Relaxed structures: Zn2SnGeP4

In Zn2SnGeP4, every Zn atom was replaced by Cu or Hg. Each began in the structure of Zn2SnGeP4, and the atoms and the lattice relaxed within its symmetry.

Zn2SnGeP4 (I-4), relaxed in LDA (VASP):
{"group": "I-4", "cell": {"a": 5.49, "c": 10.956}, "sites": [["Ge", "2c", 0, 0.5, 0.25], ["P", "8g", 0.2352, 0.2365, 0.1306], ["Sn", "2b", 0, 0, 0.5], ["Zn", "2a", 0, 0, 0], ["Zn", "2d", 0, 0.5, 0.75]]}

Zn2SnGeP4 (I-4), relaxed in vdW-DF3-opt1 (Quantum ESPRESSO):
{"group": "I-4", "cell": {"a": 5.54, "c": 11.045}, "sites": [["Ge", "2c", 0, 0.5, 0.25], ["P", "8g", 0.235, 0.2386, 0.1306], ["Sn", "2b", 0, 0, 0.5], ["Zn", "2a", 0, 0, 0], ["Zn", "2d", 0, 0.5, 0.75]]}

Zn2SnGeP4 (I-4), relaxed in r2SCAN+D3(BJ)-ATM (our DFT code):
{"group": "I-4", "cell": {"a": 5.526, "c": 10.998}, "sites": [["Ge", "2c", 0, 0.5, 0.25], ["P", "8g", 0.2349, 0.2412, 0.1306], ["Sn", "2b", 0, 0, 0.5], ["Zn", "2a", 0, 0, 0], ["Zn", "2d", 0, 0.5, 0.75]]}

Zn2SnGeP4 (I-4), relaxed in HISS (our DFT code):
{"group": "I-4", "cell": {"a": 5.536, "c": 10.988}, "sites": [["Ge", "2c", 0, 0.5, 0.25], ["P", "8g", 0.2354, 0.2459, 0.1304], ["Sn", "2b", 0, 0, 0.5], ["Zn", "2a", 0, 0, 0], ["Zn", "2d", 0, 0.5, 0.75]]}

Cu2SnGeP4 (I-4), relaxed in vdW-DF3-opt1 (Quantum ESPRESSO):
{"group": "I-4", "cell": {"a": 5.404, "c": 10.829}, "sites": [["Cu", "2a", 0, 0, 0], ["Cu", "2d", 0, 0.5, 0.75], ["Ge", "2c", 0, 0.5, 0.25], ["P", "8g", 0.2179, 0.766, 0.8677], ["Sn", "2b", 0, 0, 0.5]]}

Cu2SnGeP4 (I-4), relaxed in HSE06 (our DFT code):
{"group": "I-4", "cell": {"a": 5.461, "c": 10.693}, "sites": [["Cu", "2a", 0, 0, 0], ["Cu", "2d", 0, 0.5, 0.75], ["Ge", "2c", 0, 0.5, 0.25], ["P", "8g", 0.2258, 0.7666, 0.8674], ["Sn", "2b", 0, 0, 0.5]]}

Hg2SnGeP4 (I-4), relaxed in vdW-DF3-opt1 (Quantum ESPRESSO):
{"group": "I-4", "cell": {"a": 5.819, "c": 11.317}, "sites": [["Ge", "2c", 0, 0.5, 0.25], ["Hg", "2a", 0, 0, 0], ["Hg", "2d", 0, 0.5, 0.75], ["P", "8g", 0.2338, 0.7352, 0.369], ["Sn", "2b", 0, 0, 0.5]]}

Hg2SnGeP4 (I-4), relaxed in r2SCAN+D3(BJ)-ATM (our DFT code):
{"group": "I-4", "cell": {"a": 5.796, "c": 11.247}, "sites": [["Ge", "2c", 0, 0.5, 0.25], ["Hg", "2a", 0, 0, 0], ["Hg", "2d", 0, 0.5, 0.75], ["P", "8g", 0.232, 0.7352, 0.3691], ["Sn", "2b", 0, 0, 0.5]]}

Hg2SnGeP4 (I-4), relaxed in HISS (our DFT code):
{"group": "I-4", "cell": {"a": 5.771, "c": 11.221}, "sites": [["Ge", "2c", 0, 0.5, 0.25], ["Hg", "2a", 0, 0, 0], ["Hg", "2d", 0, 0.5, 0.75], ["P", "8g", 0.2307, 0.7358, 0.3694], ["Sn", "2b", 0, 0, 0.5]]}
